Relaxed structures: Ag2CdGeS4

Biaxial strain was applied to Ag2CdGeS4 in the (001) plane. Positive strain is tensile. The atoms and the rest of the lattice relaxed, so that the only stress is the imposed one.

Ag2CdGeS4 (I-4), relaxed in PBEsol+D3(BJ) (VASP):
{"group": "I-4", "cell": {"a": 5.644, "c": 10.916}, "sites": [["Ag", "2a", 0, 0, 0], ["Ag", "2d", 0, 0.5, 0.75], ["Cd", "2b", 0, 0, 0.5], ["Ge", "2c", 0, 0.5, 0.25], ["S", "8g", 0.2279, 0.7341, 0.1338]]}

Ag2CdGeS4 (I-4), relaxed in LDA (CP2K):
{"group": "I-4", "cell": {"a": 5.64, "c": 10.932}, "sites": [["Ag", "2a", 0, 0, 0], ["Ag", "2d", 0, 0.5, 0.75], ["Cd", "2b", 0, 0, 0.5], ["Ge", "2c", 0, 0.5, 0.25], ["S", "8g", 0.2256, 0.7328, 0.1348]]}

Ag2CdGeS4 (I-4), +0.75% biaxial strain in the (001) plane, relaxed in HSE06 (our DFT code):
{"group": "I-4", "cell": {"a": 5.863, "c": 10.902}, "sites": [["Ag", "2a", 0, 0, 0], ["Ag", "2d", 0, 0.5, 0.75], ["Cd", "2b", 0, 0, 0.5], ["Ge", "2c", 0, 0.5, 0.25], ["S", "8g", 0.2215, 0.2767, 0.3653]]}

Ag2CdGeS4 (I-4), +0.75% biaxial strain in the (001) plane, relaxed in PBEsol (our DFT code):
{"group": "I-4", "cell": {"a": 5.738, "c": 10.883}, "sites": [["Ag", "2a", 0, 0, 0], ["Ag", "2d", 0, 0.5, 0.75], ["Cd", "2b", 0, 0, 0.5], ["Ge", "2c", 0, 0.5, 0.25], ["S", "8g", 0.2266, 0.7312, 0.1339]]}

Ag2CdGeS4 (I-4), +0.75% biaxial strain in the (001) plane, relaxed in r2SCAN (our DFT code):
{"group": "I-4", "cell": {"a": 5.839, "c": 10.857}, "sites": [["Ag", "2a", 0, 0, 0], ["Ag", "2d", 0, 0.5, 0.75], ["Cd", "2b", 0, 0, 0.5], ["Ge", "2c", 0, 0.5, 0.25], ["S", "8g", 0.2238, 0.7243, 0.1347]]}

Ag2CdGeS4 (I-4), +0.75% biaxial strain in the (001) plane, relaxed in PBEsol+D3(BJ) (VASP):
{"group": "I-4", "cell": {"a": 5.687, "c": 10.784}, "sites": [["Ag", "2a", 0, 0, 0], ["Ag", "2d", 0, 0.5, 0.75], ["Cd", "2b", 0, 0, 0.5], ["Ge", "2c", 0, 0.5, 0.25], ["S", "8g", 0.2277, 0.7337, 0.1337]]}

Ag2CdGeS4 (I-4), +1.5% biaxial strain in the (001) plane, relaxed in HSE06 (our DFT code):
{"group": "I-4", "cell": {"a": 5.907, "c": 10.783}, "sites": [["Ag", "2a", 0, 0, 0], ["Ag", "2d", 0, 0.5, 0.75], ["Cd", "2b", 0, 0, 0.5], ["Ge", "2c", 0, 0.5, 0.25], ["S", "8g", 0.2208, 0.2771, 0.3655]]}

Ag2CdGeS4 (I-4), +1.5% biaxial strain in the (001) plane, relaxed in PBEsol (our DFT code):
{"group": "I-4", "cell": {"a": 5.78, "c": 10.757}, "sites": [["Ag", "2a", 0, 0, 0], ["Ag", "2d", 0, 0.5, 0.75], ["Cd", "2b", 0, 0, 0.5], ["Ge", "2c", 0, 0.5, 0.25], ["S", "8g", 0.2263, 0.7307, 0.1338]]}

Ag2CdGeS4 (I-4), +1.5% biaxial strain in the (001) plane, relaxed in r2SCAN (our DFT code):
{"group": "I-4", "cell": {"a": 5.883, "c": 10.731}, "sites": [["Ag", "2a", 0, 0, 0], ["Ag", "2d", 0, 0.5, 0.75], ["Cd", "2b", 0, 0, 0.5], ["Ge", "2c", 0, 0.5, 0.25], ["S", "8g", 0.2235, 0.7238, 0.1345]]}

Ag2CdGeS4 (I-4), +1.5% biaxial strain in the (001) plane, relaxed in PBEsol+D3(BJ) (VASP):
{"group": "I-4", "cell": {"a": 5.729, "c": 10.652}, "sites": [["Ag", "2a", 0, 0, 0], ["Ag", "2d", 0, 0.5, 0.75], ["Cd", "2b", 0, 0, 0.5], ["Ge", "2c", 0, 0.5, 0.25], ["S", "8g", 0.2274, 0.7333, 0.1336]]}

Ag2CdGeS4 (I-4), +2.25% biaxial strain in the (001) plane, relaxed in HSE06 (our DFT code):
{"group": "I-4", "cell": {"a": 5.95, "c": 10.665}, "sites": [["Ag", "2a", 0, 0, 0], ["Ag", "2d", 0, 0.5, 0.75], ["Cd", "2b", 0, 0, 0.5], ["Ge", "2c", 0, 0.5, 0.25], ["S", "8g", 0.2201, 0.2775, 0.3657]]}

Ag2CdGeS4 (I-4), +2.25% biaxial strain in the (001) plane, relaxed in PBEsol (our DFT code):
{"group": "I-4", "cell": {"a": 5.823, "c": 10.632}, "sites": [["Ag", "2a", 0, 0, 0], ["Ag", "2d", 0, 0.5, 0.75], ["Cd", "2b", 0, 0, 0.5], ["Ge", "2c", 0, 0.5, 0.25], ["S", "8g", 0.2261, 0.7303, 0.1337]]}

Ag2CdGeS4 (I-4), +2.25% biaxial strain in the (001) plane, relaxed in r2SCAN (our DFT code):
{"group": "I-4", "cell": {"a": 5.926, "c": 10.603}, "sites": [["Ag", "2a", 0, 0, 0], ["Ag", "2d", 0, 0.5, 0.75], ["Cd", "2b", 0, 0, 0.5], ["Ge", "2c", 0, 0.5, 0.25], ["S", "8g", 0.2232, 0.7232, 0.1343]]}

Ag2CdGeS4 (I-4), +2.25% biaxial strain in the (001) plane, relaxed in PBEsol+D3(BJ) (VASP):
{"group": "I-4", "cell": {"a": 5.771, "c": 10.518}, "sites": [["Ag", "2a", 0, 0, 0], ["Ag", "2d", 0, 0.5, 0.75], ["Cd", "2b", 0, 0, 0.5], ["Ge", "2c", 0, 0.5, 0.25], ["S", "8g", 0.2272, 0.7328, 0.1335]]}

Ag2CdGeS4 (I-4), +2.25% biaxial strain in the (001) plane, relaxed in LDA (CP2K):
{"group": "I-4", "cell": {"a": 5.767, "c": 10.558}, "sites": [["Ag", "2a", 0, 0, 0], ["Ag", "2d", 0, 0.5, 0.75], ["Cd", "2b", 0, 0, 0.5], ["Ge", "2c", 0, 0.5, 0.25], ["S", "8g", 0.2249, 0.7314, 0.1344]]}

Ag2CdGeS4 (I-4), +2.25% biaxial strain in the (001) plane, other dimensions held, relaxed in HSE06 (our DFT code):
{"group": "I-4", "cell": {"a": 5.95, "c": 11.021}, "sites": [["Ag", "2a", 0, 0, 0], ["Ag", "2d", 0, 0.5, 0.75], ["Cd", "2b", 0, 0, 0.5], ["Ge", "2c", 0, 0.5, 0.25], ["S", "8g", 0.2185, 0.2778, 0.3651]]}

Ag2CdGeS4 (I-4), +2.25% biaxial strain in the (001) plane, other dimensions held, relaxed in PBEsol (our DFT code):
{"group": "I-4", "cell": {"a": 5.823, "c": 11.007}, "sites": [["Ag", "2a", 0, 0, 0], ["Ag", "2d", 0, 0.5, 0.75], ["Cd", "2b", 0, 0, 0.5], ["Ge", "2c", 0, 0.5, 0.25], ["S", "8g", 0.2255, 0.7293, 0.1341]]}

Ag2CdGeS4 (I-4), +2.25% biaxial strain in the (001) plane, other dimensions held, relaxed in r2SCAN (our DFT code):
{"group": "I-4", "cell": {"a": 5.926, "c": 10.983}, "sites": [["Ag", "2a", 0, 0, 0], ["Ag", "2d", 0, 0.5, 0.75], ["Cd", "2b", 0, 0, 0.5], ["Ge", "2c", 0, 0.5, 0.25], ["S", "8g", 0.2218, 0.2773, 0.3652]]}

Ag2CdGeS4 (I-4), +2.25% biaxial strain in the (001) plane, other dimensions held, relaxed in PBEsol+D3(BJ) (VASP):
{"group": "I-4", "cell": {"a": 5.771, "c": 10.915}, "sites": [["Ag", "2a", 0, 0, 0], ["Ag", "2d", 0, 0.5, 0.75], ["Cd", "2b", 0, 0, 0.5], ["Ge", "2c", 0, 0.5, 0.25], ["S", "8g", 0.2266, 0.7319, 0.1338]]}
